Computed properties of CoZrP2 (P4/nmm)

CoZrP2 was modelled from NiZrP2 (P4/nmm) by replacing Ni by Co.

The geometry is from PBE (VASP, 450 eV cutoff) under symmetry constraints. Values from the machine-learned potential SevenNet-0 follow a separate relaxation.

Computing times, on virtual CPUs of a shared server
Method | k-points | One run
PBE (VASP) | 10×10×4 | 2.4 min on 2 CPUs
SevenNet-0 | n/a | under 1 s on 1 CPU
One run is the wall time to compute the 8-atom cell from scratch, at fixed geometry with those k-points, plus any analysis of its bands, orbitals and charges, which differs between methods.

The density of states is a broadened average over interpolated bands, and can be 20% or more from the value at the Fermi level itself. The properties listed below are for a state with no moment on Co. The formation energy's elemental references include orthorhombic P.

The crystal is tetragonal (P4/nmm). Its primitive cell in extended XYZ format, in Å:
8
Lattice="3.5957 0 0 0 3.5957 0 0 0 8.912" pbc="T T T"
P 1.798 1.798 0
P 0 0 0
P 0 1.798 3.121
P 1.798 0 5.791
Co 1.798 1.798 4.456
Co 0 0 4.456
Zr 0 1.798 6.846
Zr 1.798 0 2.066

Method | Formation energy (eV/atom) | Volume per atom (Å³) | Density of states at E_F (states/eV per atom)
PBE | −0.972 | 14.40 | 0.65
SevenNet-0 | −0.995 | 14.47 | n/a

It has no band gap in PBE, and the states at the Fermi level are mainly Co d and Zr d.

At 0 K, SevenNet-0 finds a vibration that is very soft or unstable.